Monoclinic Li3Mn6O13 from first principles

The starting structure is that of Na3Ti6O13 (C2/m), with Ti replaced by Mn, and Na replaced by Li.

VASP relaxed the atoms and the lattice in PBE+U, with PBE PAW potentials (Li_sv, O, Mn_pv), a 520 eV cutoff, Gaussian smearing of 0.05 eV, U = 3.9 eV on Mn d and 6×6×3 k-points along the computed cell's own vectors. r2SCAN was run once at that geometry, with no U, from the same starting spins. The spins are collinear and spin–orbit coupling is left out, so no moment has an orbital part. An atom's moment is the part within a sphere round it, so the atoms' moments needn't add up to the cell's. In a test, such moments on V to Ni lay typically 0.2 to 0.4 μB from measured ordered moments. In a test, a search of spin orders like the one below ended with antiparallel spins for three in four known antiferromagnets, and with parallel ones for seven in eight ferromagnets.

Computing times, on virtual CPUs of a shared Intel Xeon server
Method | k-points | Work | Runs | Total CPU time
PBE+U (VASP) | 6×6×3 | 1 cell of 22 atoms, relaxed | 5 | 3.3 h
r2SCAN (VASP) | 6×6×3 | 1 cell of 22 atoms, fixed geometry | 1 | 80 min
A total includes any relaxation, mostly from another method's geometry, and further runs for band edges, spin states, other properties or references, whose cells and meshes can differ.

A machine-learned potential finds that the relaxed structure, once disturbed, distorts and gains about 38 meV per atom or more. The atoms moved far, or the cell changed much in shape, as it relaxed. So its bonds may not be those of the starting structure. In a metal, r2SCAN tends to overstate moments. The PBE+U formation energy is against the pure elements, each relaxed by the same method but with no U on Mn. It includes the fitted corrections of Wang et al. (2021) that the Materials Project uses: −0.687 eV for each O and −1.668 eV for each Mn. In a test on known compounds, such values lay typically 0.05 eV per atom from measured enthalpies, and over 0.18 in one case of ten. It doesn't show whether the crystal is stable against other compounds.

The crystal is monoclinic, C2/m (No. 12), with a = 14.333 Å, b = 3.826 Å, c = 9.141 Å, β = 100.3°. These and the sites are of the conventional cell, and the computed one has 22 atoms.

Element | Site | Position | Spin moment in PBE+U (μB) | Spin moment in r2SCAN (μB)
Li | 4i | 0.4073, 0, 0.1138 | 0.00 | 0.00
Li | 2d | 0, 1/2, 1/2 | 0.00 | 0.00
O | 4i | 0.2482, 0, 0.2473 | −0.13 | −0.05
O | 4i | 0.0704, 0, 0.2830 | −0.11 | 0.02
O | 4i | 0.2961, 0, 0.5780 | −0.10 | −0.03
O | 4i | 0.1145, 0, 0.5877 | −0.10 | 0.02
O | 4i | 0.6524, 0, 0.1067 | −0.12 | −0.02
O | 4i | 0.8555, 0, 0.1085 | −0.10 | 0.03
O | 2a | 0, 0, 0 | −0.06 | 0.12
Mn | 4i | 0.1217, 0, 0.1049 | 3.39 | 3.13
Mn | 4i | 0.1747, 0, 0.4262 | 3.22 | 2.95
Mn | 4i | 0.2227, 0, 0.7556 | 3.43 | 3.13

Net spin moment of the 22-atom cell: PBE+U gives 19.00 μB, r2SCAN gives 19.00 μB
Formation energy: PBE+U gives −1.813 eV/atom
Volume: PBE+U gives 11.21 Å³ per atom

In PBE+U the state given has parallel spins, and no gap or one of under 0.1 eV. Its spins started with sizes of 5 μB on Mn. The crystal was first relaxed from a start with parallel spins, and two other patterns of signs were then tried at that geometry. The first state is the one given. The nearest other had antiparallel spins that cancel, and lay 26 meV per atom of Mn above it. An order that wasn't tried may lie lower. The relaxation kept the symmetry of the atoms and their starting spins. Any distortions of under 0.02 Å were then averaged out.